Relaxed structures: WMo5

In WMo5, every Mo atom was replaced by Co, Nb or Ta. Each began in the structure of WMo5, and the atoms and the lattice relaxed within its symmetry.

WCo5 (Pmmm), spin-polarized, relaxed in PBEsol (VASP):
{"group": "Pmmm", "cell": {"a": 2.555, "b": 3.468, "c": 7.544}, "sites": [["Co", "1c", 0, 0, 0.5], ["Co", "2q", 0, 0, 0.1802], ["Co", "2t", 0.5, 0.5, 0.3416], ["W", "1f", 0.5, 0.5, 0]]}

WTa5 (P2/m), relaxed in PBEsol (VASP):
{"group": "P2/m", "cell": {"a": 2.825, "b": 4.597, "c": 7.982, "beta": 90.1}, "sites": [["Ta", "1g", 0.5, 0, 0.5], ["Ta", "2m", 0.1832, 0, 0.1631], ["Ta", "2n", 0.1691, 0.5, 0.6697], ["W", "1e", 0.5, 0.5, 0]]}

WCo5 (P2/m), held on the lattice of WMo5, spin-polarized, relaxed in PBEsol (VASP):
{"group": "P2/m", "cell": {"a": 2.717, "b": 4.437, "c": 7.675, "beta": 90.08}, "sites": [["Co", "1g", 0.5, 0, 0.5], ["Co", "2m", 0.1928, 0, 0.1589], ["Co", "2n", 0.2027, 0.5, 0.6764], ["W", "1e", 0.5, 0.5, 0]]}
